Relaxed structures: ZrMoN2

Hydrostatic pressure was applied to ZrMoN2. The atoms and the lattice relaxed at each pressure.

ZrMoN2 (P-6m2), at 2.5 GPa, relaxed in PBEsol (Quantum ESPRESSO):
{"group": "P-6m2", "cell": {"a": 2.969, "c": 5.553}, "sites": [["Mo", "1d", "1/3", "2/3", 0.5], ["N", "2i", "2/3", "1/3", 0.2709], ["Zr", "1a", 0, 0, 0]]}

ZrMoN2 (P-6m2), at 5 GPa, relaxed in PBEsol (Quantum ESPRESSO):
{"group": "P-6m2", "cell": {"a": 2.962, "c": 5.537}, "sites": [["Mo", "1d", "1/3", "2/3", 0.5], ["N", "2i", "2/3", "1/3", 0.2705], ["Zr", "1a", 0, 0, 0]]}

ZrMoN2 (P-6m2), at 7.5 GPa, relaxed in PBEsol (Quantum ESPRESSO):
{"group": "P-6m2", "cell": {"a": 2.955, "c": 5.522}, "sites": [["Mo", "1d", "1/3", "2/3", 0.5], ["N", "2i", "2/3", "1/3", 0.2702], ["Zr", "1a", 0, 0, 0]]}

ZrMoN2 (P-6m2), at 10 GPa, relaxed in PBEsol (Quantum ESPRESSO):
{"group": "P-6m2", "cell": {"a": 2.948, "c": 5.507}, "sites": [["Mo", "1d", "1/3", "2/3", 0.5], ["N", "2i", "2/3", "1/3", 0.2699], ["Zr", "1a", 0, 0, 0]]}
